Relaxed structures: WMoSe2Te2

Biaxial strain was applied to WMoSe2Te2 in the (0001) plane. Positive strain is tensile. Indices refer to the conventional cell of the ordered crystal (P-6m2). The atoms and the rest of the lattice relaxed, so that the only stress is the imposed one.

WMoSe2Te2 (P-6m2), relaxed in r2SCAN+D3(BJ) (VASP):
{"group": "P-6m2", "cell": {"a": 3.416, "c": 13.556}, "sites": [["Mo", "1f", "2/3", "1/3", 0.5], ["Se", "2h", "1/3", "2/3", 0.3804], ["Te", "2i", "2/3", "1/3", 0.1363], ["W", "1c", "1/3", "2/3", 0]]}

WMoSe2Te2 (P-6m2), -0.5% biaxial strain in the (0001) plane, relaxed in r2SCAN+D3(BJ) (VASP):
{"group": "P-6m2", "cell": {"a": 3.399, "c": 13.588}, "sites": [["Mo", "1f", "2/3", "1/3", 0.5], ["Se", "2h", "1/3", "2/3", 0.3803], ["Te", "2i", "2/3", "1/3", 0.1366], ["W", "1c", "1/3", "2/3", 0]]}

WMoSe2Te2 (P-6m2), -0.5% biaxial strain in the (0001) plane, relaxed in PBE+D3(BJ) (VASP):
{"group": "P-6m2", "cell": {"a": 3.37, "c": 13.237}, "sites": [["Mo", "1f", "2/3", "1/3", 0.5], ["Se", "2h", "1/3", "2/3", 0.3758], ["Te", "2i", "2/3", "1/3", 0.1421], ["W", "1c", "1/3", "2/3", 0]]}

WMoSe2Te2 (P-6m2), +0.5% biaxial strain in the (0001) plane, relaxed in r2SCAN+D3(BJ) (VASP):
{"group": "P-6m2", "cell": {"a": 3.433, "c": 13.526}, "sites": [["Mo", "1f", "2/3", "1/3", 0.5], ["Se", "2h", "1/3", "2/3", 0.3805], ["Te", "2i", "2/3", "1/3", 0.1361], ["W", "1c", "1/3", "2/3", 0]]}

WMoSe2Te2 (P-6m2), +0.5% biaxial strain in the (0001) plane, relaxed in PBE+D3(BJ) (VASP):
{"group": "P-6m2", "cell": {"a": 3.404, "c": 13.181}, "sites": [["Mo", "1f", "2/3", "1/3", 0.5], ["Se", "2h", "1/3", "2/3", 0.3761], ["Te", "2i", "2/3", "1/3", 0.1416], ["W", "1c", "1/3", "2/3", 0]]}

WMoSe2Te2 (P-6m2), +1% biaxial strain in the (0001) plane, relaxed in r2SCAN+D3(BJ) (VASP):
{"group": "P-6m2", "cell": {"a": 3.45, "c": 13.495}, "sites": [["Mo", "1f", "2/3", "1/3", 0.5], ["Se", "2h", "1/3", "2/3", 0.3806], ["Te", "2i", "2/3", "1/3", 0.1359], ["W", "1c", "1/3", "2/3", 0]]}

WMoSe2Te2 (P-6m2), +1% biaxial strain in the (0001) plane, relaxed in PBE+D3(BJ) (VASP):
{"group": "P-6m2", "cell": {"a": 3.421, "c": 13.153}, "sites": [["Mo", "1f", "2/3", "1/3", 0.5], ["Se", "2h", "1/3", "2/3", 0.3762], ["Te", "2i", "2/3", "1/3", 0.1414], ["W", "1c", "1/3", "2/3", 0]]}

WMoSe2Te2 (P-6m2), +1% biaxial strain in the (0001) plane, other dimensions held, relaxed in r2SCAN+D3(BJ) (VASP):
{"group": "P-6m2", "cell": {"a": 3.45, "c": 13.556}, "sites": [["Mo", "1f", "2/3", "1/3", 0.5], ["Se", "2h", "1/3", "2/3", 0.3811], ["Te", "2i", "2/3", "1/3", 0.1353], ["W", "1c", "1/3", "2/3", 0]]}

WMoSe2Te2 (P-6m2), +1% biaxial strain in the (0001) plane, other dimensions held, relaxed in PBE+D3(BJ) (VASP):
{"group": "P-6m2", "cell": {"a": 3.421, "c": 13.209}, "sites": [["Mo", "1f", "2/3", "1/3", 0.5], ["Se", "2h", "1/3", "2/3", 0.3767], ["Te", "2i", "2/3", "1/3", 0.1409], ["W", "1c", "1/3", "2/3", 0]]}
